Crystal record: Hf3Ru3BiAsP (P-6)

Hf3Ru3BiAsP was built from Hf3Ru3BiAs2 (P-6; itself made from HfRuAs by substitution) by replacing 50% of the As by P in an ordered pattern.

The geometry is from PBEsol (GPAW, 550 eV cutoff) under symmetry constraints. Single-point runs followed with SCAN (VASP). Values from the machine-learned potential PET-OMat-S follow a separate relaxation.

Computing times, on virtual CPUs of a shared server
Method | k-points | One run
PBEsol (GPAW) | 5×5×8 | 2.3 min on 4 CPUs
SCAN (VASP) | 5×5×8 | not given
PET-OMat-S | n/a | under 1 s on 1 CPU
One run is the wall time to compute the 9-atom cell from scratch, at fixed geometry with those k-points, plus any analysis of its bands, orbitals and charges, which differs between methods.

The density of states is a broadened average over interpolated bands, and can be 20% or more from the value at the Fermi level itself. The formation energy's elemental references include orthorhombic P.

The crystal is hexagonal (P-6). Its primitive cell in extended XYZ format, in Å:
9
Lattice="3.3365 -5.7791 0 3.3365 5.7791 0 0 0 3.9009" pbc="T T T"
P 3.337 1.926 0
As 3.337 -1.926 1.95
Ru 1.702 -2.127 0
Ru 4.327 -3.242 0
Ru 3.98 -0.411 0
Hf 2.721 3.632 1.95
Hf 2.167 0.54 1.95
Hf 5.122 1.607 1.95
Bi 0 0 3.901

At 0 K, PET-OMat-S finds no imaginary vibration in a supercell of 72 atoms. Its PBEsol energy of mixing from Hf3Ru3BiAs2 and Hf3Ru3BiP2 in the P3 structure is −10 meV/atom.

Formation energy (eV/atom): PBEsol gives −0.673, PET-OMat-S gives −0.592
Volume per atom (Å³): PBEsol gives 16.72, PET-OMat-S gives 17.36
Bulk modulus (GPa): PET-OMat-S gives 150
Density of states within 0.4 eV of E_F (states/eV per atom): PBEsol gives 0.49, SCAN gives 0.43

It has no band gap in PBEsol, and the states at the Fermi level are mainly Ru d and Hf d.